BaZn2AlGe (I4mm)

The starting structure is a calculated one from the Open Quantum Materials Database.

Method
r2SCAN: meta-GGA DFT (our DFT code), gave the structure
PBEsol: plane-wave DFT (our DFT code), relaxed for itself
MACE-MPA-0: machine-learned potential, relaxed for itself

Computing times, on virtual CPUs of a shared AMD EPYC server
Method | k-points | One run
r2SCAN (our DFT code) | 8×8×8 | 43 s on 1 CPU
r2SCAN (VASP) | 8×8×8 | not given
PBEsol (our DFT code) | 8×8×8 | 31 s on 1 CPU
OFR2 (VASP) | 8×8×8 | not given
r2SCAN+SOC (our DFT code) | 8×8×8 | 1.8 min on 1 CPU
HSE06 (our DFT code) | 8×8×8 | 48 s on 6 CPUs
HISS+SOC (our DFT code) | 8×8×8 | 2.7 min on 16 CPUs
MACE-MPA-0 | n/a | under 1 s on 1 CPU
One run is the wall time to compute the 5-atom cell from scratch, at fixed geometry with those k-points, plus any analysis of its bands, orbitals and charges, which differs between methods.

The density of states is a broadened average over interpolated bands, and can be 20% or more from the value at the Fermi level itself.

Structure
Tetragonal, I4mm (No. 107), with a = 4.499 Å, c = 10.868 Å
Al 2a (0, 0, 0.6238)
Zn 4b (0, 1/2, 0.2499)
Ge 2a (0, 0, 0.3817)
Ba 2a (0, 0, 0.9998)

Properties
Formation energy (eV/atom): r2SCAN gives −0.366, PBEsol gives −0.343, MACE-MPA-0 gives −0.314
Volume per atom (Å³): r2SCAN gives 21.99, PBEsol gives 21.25, MACE-MPA-0 gives 22.55
Bulk modulus (GPa): PBEsol gives 58, MACE-MPA-0 gives 49
Density of states at E_F (states/eV per atom): r2SCAN gives 0.31, PBEsol gives 0.32
Shear modulus (GPa): PBEsol gives 37, MACE-MPA-0 gives 30
Debye temperature from elasticity (K): PBEsol gives 302, MACE-MPA-0 gives 275
Highest phonon at Γ (cm⁻¹): PBEsol gives 277, MACE-MPA-0 gives 265

It has no band gap in r2SCAN. It has none in HSE06 or HISS+SOC either.

Stability
At 0 K, PBEsol finds no imaginary vibration at the zone centre.